Relaxed structures: CdZnSSe

One point defect at a time was put into CdZnSSe: S vacancy; Se-on-S antisite; S interstitial. The perfect cell has 36 atoms. Its lattice was held, and the atoms relaxed.

A neutral S vacancy in CdZnSSe (P3m1), 36-atom cell, relaxed in PBE:
35
Lattice="-6.1337 -3.5413 -6.8292 -6.1337 3.5413 6.8292 0 7.0826 -6.8292" pbc="T T T"
Zn -6.169 1.101 -10.353
Zn -8.178 4.703 -10.345
Zn -4.68 4.415 -10.213
Se -6.169 1.155 -7.876
Se -8.178 4.709 -7.862
Se -4.126 4.739 -7.886
Cd -6.141 -1.271 -6.846
Cd -4.124 2.349 -6.755
Cd -10.201 6.027 -6.815
Cd -6.155 6.027 -6.815
Cd -2.044 5.954 -6.803
Cd -8.178 2.357 -6.706
S -6.229 -1.158 -4.224
S -4.149 2.348 -4.193
S -8.178 2.412 -4.158
S -10.276 5.854 -4.225
S -6.081 5.854 -4.225
S -2.044 5.873 -4.247
Zn -2.044 0.963 -3.816
Zn -4.053 4.642 -3.524
Zn -8.178 4.755 -3.424
Zn -5.543 7.957 -3.384
Zn -10.188 1.299 -3.346
Zn -6.169 1.299 -3.346
Se -2.044 1.134 -1.248
Se -6.096 8.28 -1.057
Se -8.178 4.72 -0.992
Se -4.054 4.697 -1.046
Se -9.977 1.377 -0.856
Se -6.38 1.377 -0.856
Cd -4.082 2.27 -0.017
Cd -6.099 5.891 0.075
Cd -8.178 2.741 0.969
S -3.993 2.383 2.605
S -6.073 5.89 2.636

A neutral Se-on-S antisite in CdZnSSe (P3m1), 36-atom cell, relaxed in PBE:
{"group": "R3m", "cell": {"a": 12.267, "c": 20.488}, "sites": [["Cd", "3a", 0, 0, 0.2211], ["Cd", "3a", 0, 0, 0.5497], ["Cd", "3a", 0, 0, 0.8837], ["Cd", "18c", 0, 0.3338, 0.8829], ["S", "3a", 0, 0, 0.4252], ["S", "3a", 0, 0, 0.7587], ["S", "18c", 0.0017, 0.3336, 0.4252], ["Se", "3a", 0, 0, 0.0923], ["Se", "9b", 0.2211, 0.4422, 0.9389], ["Se", "9b", 0.2217, 0.4434, 0.604], ["Se", "9b", 0.2221, 0.111, 0.6047], ["Zn", "9b", 0.2182, 0.4365, 0.7246], ["Zn", "9b", 0.222, 0.111, 0.7257], ["Zn", "9b", 0.2221, 0.4442, 0.0591]]}

A neutral S interstitial in CdZnSSe (P3m1), 36-atom cell, relaxed in PBE:
37
Lattice="-6.1337 -3.5413 -6.8292 -6.1337 3.5413 6.8292 0 7.0826 -6.8292" pbc="T T T"
S -5.005 2.905 -11.127
Zn -8.233 4.755 -10.458
Zn -4.159 4.955 -10.274
Zn -6.469 1.242 -10.221
Se -7.815 4.507 -8.069
Se -6.112 1.072 -7.819
Se -3.991 4.777 -7.839
Cd -9.906 5.768 -7.295
Cd -4.127 2.401 -6.782
Cd -6.104 -1.307 -6.722
Cd -8.163 2.268 -6.718
Cd -6.062 5.94 -6.737
Cd -1.928 5.936 -6.735
S -9.756 4.983 -4.845
S -6.197 -1.077 -4.209
S -8.105 2.275 -4.183
S -4.098 2.373 -4.208
S -6.096 5.93 -4.202
S -2.257 5.922 -4.225
Zn -6.107 1.192 -3.518
Zn -2.045 1.214 -3.526
Zn -10.238 1.267 -3.526
Zn -7.933 4.605 -3.466
Zn -4.162 4.713 -3.513
Zn -6.179 8.285 -3.537
Se -10.165 1.18 -1.068
Se -6.081 8.28 -1.095
Se -6.139 1.202 -1.033
Se -2.065 1.198 -1.046
Se -4.12 4.743 -1.028
Se -8.16 4.782 -1.04
Cd -8.166 2.424 0.079
Cd -4.099 2.384 0.088
Cd -6.123 5.967 0.133
S -8.212 2.402 2.627
S -4.134 2.415 2.634
S -6.191 5.969 2.67
